Relaxed structures: MgFe2Pd9

The Mg and Fe atoms of MgFe2Pd9 were arranged in different patterns on the sites that they share. All patterns used one cell of 24 atoms with 6 of these sites, and the atoms and the lattice relaxed.

MgFe2Pd9 (P4/mmm), spin-polarized, relaxed in r2SCAN:
{"group": "P4/mmm", "cell": {"a": 3.888, "c": 11.623}, "sites": [["Fe", "2g", 0, 0, 0.3326], ["Mg", "1a", 0, 0, 0], ["Pd", "1c", 0.5, 0.5, 0], ["Pd", "2e", 0, 0.5, 0.5], ["Pd", "2h", 0.5, 0.5, 0.3367], ["Pd", "4i", 0, 0.5, 0.1737]]}

MgFe2Pd9 (I4/mmm), I4/mmm order with 67% unlike pairs, spin-polarized, relaxed in PBEsol:
{"group": "I4/mmm", "cell": {"a": 5.447, "c": 23.066}, "sites": [["Fe", "2a", 0, 0, 0], ["Fe", "2b", 0, 0, 0.5], ["Fe", "4e", 0, 0, 0.1671], ["Mg", "4e", 0, 0, 0.334], ["Pd", "4c", 0, 0.5, 0], ["Pd", "8f", 0.25, 0.25, 0.25], ["Pd", "8g", 0, 0.5, 0.1659], ["Pd", "16m", 0.2473, 0.2473, 0.0816]]}

MgFe2Pd9 (I4/mmm), I4/mmm order with 56% unlike pairs, spin-polarized, relaxed in r2SCAN:
{"group": "I4/mmm", "cell": {"a": 5.499, "c": 23.215}, "sites": [["Fe", "4e", 0, 0, 0.2495], ["Fe", "4e", 0, 0, 0.417], ["Mg", "4e", 0, 0, 0.0833], ["Pd", "4d", 0, 0.5, 0.25], ["Pd", "8g", 0, 0.5, 0.0842], ["Pd", "8h", 0.245, 0.245, 0.5], ["Pd", "16m", 0.2473, 0.2473, 0.3316]]}

MgFe2Pd9 (I4/mmm), I4/mmm order with 56% unlike pairs, spin-polarized, relaxed in PBEsol:
{"group": "I4/mmm", "cell": {"a": 5.45, "c": 23.044}, "sites": [["Fe", "4e", 0, 0, 0.2496], ["Fe", "4e", 0, 0, 0.417], ["Mg", "4e", 0, 0, "1/12"], ["Pd", "4d", 0, 0.5, 0.25], ["Pd", "8g", 0, 0.5, 0.0843], ["Pd", "8h", 0.2446, 0.2446, 0.5], ["Pd", "16m", 0.2471, 0.2471, 0.3315]]}
